Monoclinic Bi4Sb4S6TeSe5 from first principles

This crystal was built from Bi2Sb2S3Se3 (R3m; itself made from Bi2Sb2Se3Te3 by substitution) by replacing 16.7% of the Se by Te in an ordered pattern.

How was it computed?
VASP relaxed the cell in PBE+D3(BJ), with PBE PAW potentials (S, Se, Sb, Te, Bi_d), a 450 eV cutoff, Gaussian smearing of 0.02 eV. That geometry also served for the hybrid HSE03 (VASP).

Computing times, on virtual CPUs of a shared server
Method | k-points | One run
PBE+D3(BJ) (VASP) | 6×3×1 | 6.2 min on 1 CPU
HSE03 (VASP) | 3×2×1 | 6.1 min on 2 CPUs
One run is the wall time to compute the 20-atom cell from scratch, at fixed geometry with those k-points, plus any analysis of its bands, orbitals and charges, which differs between methods.

Spin-orbit coupling is left out of the properties listed below, though the crystal holds Bi and Te. The formation energy's elemental references include the S8 molecule.

Where are the atoms?
The crystal is monoclinic (Pm). Its primitive cell in fractional coordinates:
a, b, c = 4.034, 6.989, 18.818 Å; α, β, γ = 97.16°, 90°, 90°
S 0 0.6019 0.8093
S 0.5 0.1085 0.8154
S 0.5 0.8901 0.1772
S 0 0.3954 0.1821
S 0.5 0.3925 0.679
S 0 0.8939 0.6792
Te 0 0.0004 0.0018
Se 0.5 0.5007 0.0026
Se 0 0.5024 0.5076
Se 0.5 0.0023 0.5077
Se 0 0.1036 0.3138
Se 0.5 0.6047 0.314
Sb 0.5 0.2071 0.1092
Sb 0 0.6946 0.1053
Sb 0 0.2018 0.6072
Sb 0.5 0.7022 0.6071
Bi 0.5 0.3005 0.4013
Bi 0 0.8007 0.4018
Bi 0 0.3051 0.8921
Bi 0.5 0.7916 0.8864

What does the calculation predict?
Property | PBE+D3(BJ) | HSE03
Band gap (eV) | 0.46 | 0.72
Formation energy (eV/atom) | −0.321 | n/a
Volume per atom (Å³) | 26.32 | n/a

In PBE+D3(BJ) the gap is direct in this ordered cell; the valence edge is mainly S p and Se p; the conduction edge is mainly Sb p and Bi p.

What is known of its stability?
At 0 K, the machine-learned potential PET-OMat-S+D3(BJ) finds no imaginary vibration in a supercell of 80 atoms. Its PBE+D3(BJ) energy of mixing from Bi2Sb2S3Se3 and Bi2Sb2S3Te3 in the Cm structure is +7 meV/atom.